Relaxed structures: Mo2Se3Te

One point defect at a time was put into Mo2Se3Te: Te vacancy; Mo vacancy (next to 6 Se). The perfect cell has 36 atoms. Its lattice was held, and the atoms relaxed.

A neutral Te vacancy in Mo2Se3Te (P-3m1), 36-atom cell, relaxed in PBE+D3(BJ) (VASP):
{"group": "P31m", "cell": {"a": 5.77, "c": 25.963}, "sites": [["Mo", "1a", 0, 0, 0.1375], ["Mo", "1a", 0, 0, 0.6232], ["Mo", "2b", "1/3", "2/3", 0.1369], ["Mo", "2b", "1/3", "2/3", 0.6232], ["Mo", "3c", 0, 0.3231, 0.8667], ["Mo", "3c", 0, 0.3333, 0.3797], ["Se", "1a", 0, 0, 0.3158], ["Se", "1a", 0, 0, 0.4435], ["Se", "1a", 0, 0, 0.8027], ["Se", "2b", "1/3", "2/3", 0.3158], ["Se", "2b", "1/3", "2/3", 0.4435], ["Se", "2b", "1/3", "2/3", 0.8044], ["Se", "3c", 0, 0.3333, 0.5594], ["Se", "3c", 0, 0.3334, 0.6871], ["Se", "3c", 0, 0.3341, 0.2004], ["Te", "2b", "1/3", "2/3", 0.9398], ["Te", "3c", 0, 0.3316, 0.064]]}

A neutral Mo vacancy (next to 6 Se) in Mo2Se3Te (P-3m1), 36-atom cell, spin-polarized, relaxed in PBE+D3(BJ) (VASP):
{"group": "P31m", "cell": {"a": 5.77, "c": 25.963}, "sites": [["Mo", "1a", 0, 0, 0.8659], ["Mo", "2b", "1/3", "2/3", 0.3791], ["Mo", "2b", "1/3", "2/3", 0.8659], ["Mo", "3c", 0, 0.6656, 0.1391], ["Mo", "3c", 0, 0.6661, 0.6223], ["Se", "1a", 0, 0, 0.202], ["Se", "1a", 0, 0, 0.5586], ["Se", "1a", 0, 0, 0.686], ["Se", "2b", "1/3", "2/3", 0.2025], ["Se", "2b", "1/3", "2/3", 0.5583], ["Se", "2b", "1/3", "2/3", 0.6862], ["Se", "3c", 0, 0.6633, 0.4424], ["Se", "3c", 0, 0.6654, 0.3167], ["Se", "3c", 0, 0.6667, 0.8026], ["Te", "1a", 0, 0, 0.0661], ["Te", "2b", "1/3", "2/3", 0.0659], ["Te", "3c", 0, 0.6667, 0.939]]}
